Relaxed structures: RhAl

Films of RhAl with (110) faces were cut to different thicknesses. Each has the bulk's composition, and bare surfaces. The in-plane lattice was held at the bulk's, and all atoms relaxed.

The (110) surface of RhAl (Pm-3m), 4.2 Å film, relaxed in PBE (GPAW):
4
Lattice="3.0094 0 0 0 4.2559 0 0 0 15.1224" pbc="T T F"
Al 1.505 0 6.503
Rh 0 2.128 6.541
Rh 0 0 8.581
Al 1.505 2.128 8.62

The (110) surface of RhAl (Pm-3m), 8.5 Å film, relaxed in PBE (GPAW):
8
Lattice="3.0094 0 0 0 4.2559 0 0 0 19.3672" pbc="T T F"
Al 1.505 0 6.449
Rh 0 2.128 6.57
Al 1.505 2.128 8.595
Rh 0 0 8.659
Rh 0 2.128 10.708
Al 1.505 0 10.772
Rh 0 0 12.797
Al 1.505 2.128 12.918
